Computed properties of Rb4AuHCl2 (P2/m)

Rb4AuHCl2 was modelled from Cs4AuHCl2 (P2/m) by replacing Cs by Rb.

Method
Our DFT code relaxed the cell in HSE06, with our DFT code's soft PAW datasets, plane waves to 420 eV, Gaussian smearing of 0.02 eV. A copy was also relaxed with r2SCAN (our DFT code), the machine-learned potential MACE-MPA-0 and r2SCAN+D3(BJ)-ATM (our DFT code).

Computing times, on virtual CPUs of a shared AMD EPYC server
Method | k-points | One run
HSE06 (our DFT code) | 3×5×3 | 50 s on 2 CPUs
r2SCAN (our DFT code) | 3×5×3 | 36 s on 1 CPU
r2SCAN+D3(BJ)-ATM (our DFT code) | 3×5×3 | 23 s on 1 CPU
mTASK (VASP) | 3×5×3 | not given
r2SCAN0 (VASP) | 2×3×2 | not given
MACE-MPA-0 | n/a | under 1 s on 1 CPU
One run is the wall time to compute the 8-atom cell from scratch, at fixed geometry with those k-points, plus any analysis of its bands, orbitals and charges, which differs between methods.

Structure
The crystal is monoclinic (P2/m). Its primitive cell in POSCAR format:
Rb4AuHCl2
1.0
0 -2.7062 -7.7356
-4.7077 0 0
0 8.2073 -0.0054
H Cl Rb Au
1 2 4 1
Direct
0 0.5 0.5
0.5 0.5 0
0.5 0 0.5
0.2462 0 0.7361
0.7538 0 0.2639
0.2559 0.5 0.2668
0.7441 0.5 0.7332
0 0 0

Stability
At 0 K, HSE06 finds no imaginary vibration at the zone centre.

Properties
Property | HSE06 | r2SCAN | MACE-MPA-0 | r2SCAN+D3(BJ)-ATM
Band gap (eV) | 3.37 | 2.86 | n/a | 2.91
Formation energy (eV/atom) | −1.102 | −1.218 | −1.120 | −1.242
Volume per atom (Å³) | 37.37 | 36.21 | 36.91 | 35.38
Mean static permittivity | n/a | n/a | n/a | 6.7
Bulk modulus (GPa) | n/a | n/a | 16 | n/a
Long-wavelength refractive index | n/a | n/a | n/a | 1.64

In HSE06 the gap is indirect. mTASK in the program VASP disagrees on the band gap, giving 5.09 eV. r2SCAN0 typically makes a semiconductor's gap 0.7 eV too wide. The hybrid r2SCAN0 in the program VASP disagrees on the band gap, giving 4.29 eV.